Magnetic moments of Fe5B2Ge (I4/mcm)

The starting structure is that of Fe4CoB2Si (I4/mcm), with Co replaced by Fe, and Si replaced by Ge.

Method
VASP relaxed the atoms and the lattice in PBE, with PBE PAW potentials (B, Fe_pv, Ge_d), a 520 eV cutoff, Gaussian smearing of 0.1 eV and 7×7×7 k-points along the computed cell's own vectors. The spins are collinear and spin–orbit coupling is left out, so no moment has an orbital part. An atom's moment is the part within a sphere round it, so the atoms' moments needn't add up to the cell's. In a test, such moments on V to Ni lay typically 0.2 to 0.4 μB from measured ordered moments. In a test, a search of spin orders like the one below ended with antiparallel spins for three in four known antiferromagnets, and with parallel ones for seven in eight ferromagnets.

Computing times, on virtual CPUs of a shared server
Method | k-points | Work | Runs | Total CPU time
PBE (VASP) | 7×7×7 | 1 cell of 16 atoms, relaxed | 5 | 41 h
A total includes any relaxation, mostly from another method's geometry, and further runs for band edges, spin states, other properties or references, whose cells and meshes can differ.

The PBE formation energy is against the pure elements, each relaxed by the same method, and has no fitted corrections. In a test on known compounds, such values lay typically 0.05 eV per atom from measured enthalpies, and over 0.18 in one case of ten. It doesn't show whether the crystal is stable against other compounds.

Structure
The crystal is tetragonal (I4/mcm). Its 16-atom cell in POSCAR format:
Fe5B2Ge
1.0
-2.7757 2.7757 5.2862
2.7757 -2.7757 5.2862
2.7757 2.7757 -5.2862
B Fe Ge
4 10 2
Direct
0.881 0.381 0.262
0.119 0.619 0.738
0.381 0.119 0.5
0.619 0.881 0.5
0.5373 0.0373 0.8368
0.2005 0.7005 0.1632
0.0373 0.2005 0.5
0.7005 0.5373 0.5
0.4627 0.9627 0.1632
0.7995 0.2995 0.8368
0.9627 0.7995 0.5
0.2995 0.4627 0.5
0.5 0.5 0
0 0 0
0.25 0.25 0
0.75 0.75 0

Spin moments in μB, in the same order of atoms:
PBE: −0.11 −0.11 −0.11 −0.11 1.83 1.83 1.83 1.83 1.83 1.83 1.83 1.83 2.21 2.21 −0.10 −0.10

Results
Net spin moment of the 16-atom cell: PBE gives 18.08 μB
Formation energy: PBE gives −0.240 eV/atom
Volume: PBE gives 10.18 Å³ per atom

In PBE the state given has parallel spins, and no gap or one of under 0.1 eV. Its spins started with sizes of 3 μB on Fe. The crystal was first relaxed from a start with parallel spins, and one other pattern of signs was then tried at that geometry. The first state is the one given. The other had antiparallel spins that don't cancel, with a net moment of 2.91 μB for this cell, and lay 86 meV per atom of Fe above it. An order that wasn't tried may lie lower. The relaxation kept the symmetry of the atoms and their starting spins. Any distortions of under 0.02 Å were then averaged out.